Relaxed structures: VPtNi

Films of VPtNi with (010) faces were cut to different thicknesses. Each has the bulk's composition, and bare surfaces. Indices refer to the conventional cell of the ordered crystal (Imm2). The in-plane lattice was held at the bulk's, and all atoms relaxed.

The (010) surface of VPtNi (Imm2), 11.0 Å film, relaxed in PBE:
18
Lattice="8.0264 0 0 0 2.6885 0 0 0 22.1413" pbc="T T F"
Pt 6.638 1.344 6.482
Ni 1.256 1.344 6.594
V 4.128 1.344 6.633
V 0.022 0 8.289
Pt 2.691 0 8.312
Ni 5.318 0 8.339
Ni 1.296 1.344 10.141
V 4.062 1.344 10.167
Pt 6.694 1.344 10.171
V 0.049 0 11.974
Pt 2.681 0 11.97
Ni 5.309 0 12.001
Ni 1.304 1.344 13.802
Pt 6.704 1.344 13.829
V 4.035 1.344 13.852
V 0.115 0 15.509
Ni 5.269 0 15.547
Pt 2.625 0 15.659
